ScV2O6 (C2/m)

The starting structure is a calculated one from the Alexandria database (agm005715847).

We optimised the atoms and lattice with plane-wave r2SCAN in VASP, keeping the symmetry. For comparison we relaxed it with PBEsol (GPAW) and the machine-learned potential SevenNet-0.

Computing times, on virtual CPUs of a shared AMD EPYC server
Method | k-points | One run
r2SCAN (VASP) | 10×10×5 | not given
r2SCAN (GPAW) | 10×10×5 | 30 min on 8 CPUs
PBEsol (GPAW) | 10×10×5 | 11 min on 8 CPUs
HSE06 (VASP) | 6×6×3 | not given
SevenNet-0 | n/a | under 1 s on 1 CPU
One run is the wall time to compute the 9-atom cell from scratch, at fixed geometry with those k-points, plus any analysis of its bands, orbitals and charges, which differs between methods.

A machine-learned potential finds that this structure, once disturbed, distorts and gains at least 21 meV per atom. The spins were started parallel, and another order may lie lower.

data_ScV2O6
_symmetry_space_group_name_H-M 'C2/m'
_symmetry_Int_Tables_number 12
_cell_length_a 10.042
_cell_length_b 3.452
_cell_length_c 7.038
_cell_angle_alpha 90
_cell_angle_beta 99.3
_cell_angle_gamma 90
loop_
_atom_site_label
_atom_site_fract_x
_atom_site_fract_y
_atom_site_fract_z
O1 0.6096 0 0.2692
O2 0.2927 0 0.1087
O3 0.1133 0 0.6182
Sc1 0 0.5 0.5
V1 0.7524 0 0.1812

Sc has 6 O at 2.10 to 2.16 Å; V has 5 O at 1.65 to 2.02 Å.

Property | r2SCAN | PBEsol | SevenNet-0
Formation energy (eV/atom) | −2.943 | −2.676 | n/a
Spin moment per atom (μB) | 0.11 | 0.11 | n/a
Volume per atom (Å³) | 13.37 | 13.49 | 14.27
Bulk modulus (GPa) | n/a | n/a | 82

It has no band gap in r2SCAN. PBEsol+DMFT in the program w2dynamics has no result, as its self-consistent loop didn't settle.

At 0 K, SevenNet-0 finds it unstable, with imaginary vibration at the zone centre (down to 323i cm⁻¹).